Relaxed structures: SnB2O3F2

In SnB2O3F2, one Sn atom in 8 was replaced by Li, Al or Ge. All runs used one cell of 64 atoms, in which the atoms and the lattice relaxed.

Li substituting for Sn in SnB2O3F2 (P31m), 1 in 8, relaxed in r2SCAN+rVV10:
{"group": "P31m", "cell": {"a": 8.957, "c": 9.207}, "sites": [["B", "2b", "1/3", "2/3", 0.2122], ["B", "2b", "1/3", "2/3", 0.7132], ["B", "6d", 0.1628, 0.3297, 0.2106], ["B", "6d", 0.1661, 0.8331, 0.7143], ["F", "2b", "1/3", "2/3", 0.3668], ["F", "2b", "1/3", "2/3", 0.8683], ["F", "6d", 0.1655, 0.3326, 0.3668], ["F", "6d", 0.1657, 0.834, 0.8672], ["Li", "1a", 0, 0, 0.0642], ["O", "3c", 0, 0.1945, 0.6597], ["O", "3c", 0, 0.1952, 0.158], ["O", "3c", 0, 0.6929, 0.1615], ["O", "3c", 0, 0.6947, 0.6602], ["O", "6d", 0.1941, 0.5004, 0.1597], ["O", "6d", 0.1948, 0.5, 0.6609], ["Sn", "1a", 0, 0, 0.5078], ["Sn", "3c", 0, 0.4999, 0.5049], ["Sn", "3c", 0, 0.501, 0.0098]]}

Li substituting for Sn in SnB2O3F2 (P31m), 1 in 8, relaxed in rVV10:
{"group": "P31m", "cell": {"a": 9.059, "c": 9.367}, "sites": [["B", "2b", "1/3", "2/3", 0.2112], ["B", "2b", "1/3", "2/3", 0.7122], ["B", "6d", 0.1631, 0.3299, 0.2102], ["B", "6d", 0.1663, 0.8331, 0.7143], ["F", "2b", "1/3", "2/3", 0.3666], ["F", "2b", "1/3", "2/3", 0.8681], ["F", "6d", 0.1657, 0.3333, 0.3673], ["F", "6d", 0.1665, 0.8332, 0.8677], ["Li", "1a", 0, 0, 0.0696], ["O", "3c", 0, 0.1952, 0.1595], ["O", "3c", 0, 0.1959, 0.6615], ["O", "3c", 0, 0.6943, 0.1625], ["O", "3c", 0, 0.696, 0.6615], ["O", "6d", 0.1952, 0.5002, 0.1601], ["O", "6d", 0.196, 0.5, 0.6613], ["Sn", "1a", 0, 0, 0.5059], ["Sn", "3c", 0, 0.5001, 0.5017], ["Sn", "3c", 0, 0.5015, 0.0051]]}

Al substituting for Sn in SnB2O3F2 (P31m), 1 in 8, spin-polarized, relaxed in r2SCAN+rVV10:
{"group": "P31m", "cell": {"a": 8.963, "c": 9.349}, "sites": [["Al", "1a", 0, 0, 0.0674], ["B", "2b", "1/3", "2/3", 0.2097], ["B", "2b", "1/3", "2/3", 0.714], ["B", "6d", 0.1655, 0.8312, 0.2119], ["B", "6d", 0.1665, 0.333, 0.7162], ["F", "2b", "1/3", "2/3", 0.3613], ["F", "2b", "1/3", "2/3", 0.8666], ["F", "6d", 0.1662, 0.3342, 0.3633], ["F", "6d", 0.1668, 0.3343, 0.8672], ["O", "3c", 0, 0.1873, 0.161], ["O", "3c", 0, 0.196, 0.6629], ["O", "3c", 0, 0.6934, 0.1608], ["O", "3c", 0, 0.6957, 0.6631], ["O", "6d", 0.1947, 0.4985, 0.1576], ["O", "6d", 0.1955, 0.5, 0.6623], ["Sn", "1a", 0, 0, 0.514], ["Sn", "3c", 0, 0.5002, 0.5099], ["Sn", "3c", 0, 0.5009, 0.0011]]}

Al substituting for Sn in SnB2O3F2 (P31m), 1 in 8, spin-polarized, relaxed in rVV10:
{"group": "P31m", "cell": {"a": 9.065, "c": 9.491}, "sites": [["Al", "1a", 0, 0, 0.0678], ["B", "2b", "1/3", "2/3", 0.2094], ["B", "2b", "1/3", "2/3", 0.713], ["B", "6d", 0.1654, 0.8307, 0.2118], ["B", "6d", 0.1665, 0.3331, 0.7159], ["F", "2b", "1/3", "2/3", 0.3621], ["F", "2b", "1/3", "2/3", 0.867], ["F", "6d", 0.1663, 0.3343, 0.3642], ["F", "6d", 0.1673, 0.3353, 0.8678], ["O", "3c", 0, 0.1879, 0.162], ["O", "3c", 0, 0.1973, 0.6639], ["O", "3c", 0, 0.6944, 0.1619], ["O", "3c", 0, 0.6969, 0.664], ["O", "6d", 0.1958, 0.4984, 0.1586], ["O", "6d", 0.1967, 0.5001, 0.6627], ["Sn", "1a", 0, 0, 0.5115], ["Sn", "3c", 0, 0.5003, 0.5062], ["Sn", "3c", 0, 0.5007, 0.9968]]}

Ge substituting for Sn in SnB2O3F2 (P31m), 1 in 8, relaxed in r2SCAN+rVV10:
{"group": "P31m", "cell": {"a": 8.971, "c": 9.33}, "sites": [["B", "2b", "1/3", "2/3", 0.2113], ["B", "2b", "1/3", "2/3", 0.7147], ["B", "6d", 0.1656, 0.8318, 0.2124], ["B", "6d", 0.1664, 0.8336, 0.7157], ["F", "2b", "1/3", "2/3", 0.3634], ["F", "2b", "1/3", "2/3", 0.8675], ["F", "6d", 0.1662, 0.3327, 0.8674], ["F", "6d", 0.1665, 0.3337, 0.3644], ["Ge", "1a", 0, 0, 0.0369], ["O", "3c", 0, 0.1907, 0.1611], ["O", "3c", 0, 0.1959, 0.6624], ["O", "3c", 0, 0.6944, 0.1607], ["O", "3c", 0, 0.6957, 0.6628], ["O", "6d", 0.1952, 0.499, 0.159], ["O", "6d", 0.1957, 0.5, 0.6628], ["Sn", "1a", 0, 0, 0.5108], ["Sn", "3c", 0, 0.4999, 0.5095], ["Sn", "3c", 0, 0.5004, 0.0035]]}

Ge substituting for Sn in SnB2O3F2 (P31m), 1 in 8, relaxed in rVV10:
{"group": "P31m", "cell": {"a": 9.076, "c": 9.466}, "sites": [["B", "2b", "1/3", "2/3", 0.2112], ["B", "2b", "1/3", "2/3", 0.7141], ["B", "6d", 0.1657, 0.8318, 0.2121], ["B", "6d", 0.1664, 0.8336, 0.7153], ["F", "2b", "1/3", "2/3", 0.3647], ["F", "2b", "1/3", "2/3", 0.8682], ["F", "6d", 0.1663, 0.3328, 0.8682], ["F", "6d", 0.1665, 0.3335, 0.3654], ["Ge", "1a", 0, 0, 0.0336], ["O", "3c", 0, 0.1928, 0.1615], ["O", "3c", 0, 0.1972, 0.6632], ["O", "3c", 0, 0.6957, 0.1615], ["O", "3c", 0, 0.697, 0.6636], ["O", "6d", 0.1965, 0.4992, 0.1602], ["O", "6d", 0.1969, 0.5, 0.6635], ["Sn", "1a", 0, 0, 0.5075], ["Sn", "3c", 0, 0.4999, 0.5058], ["Sn", "3c", 0, 0.5002, 0]]}
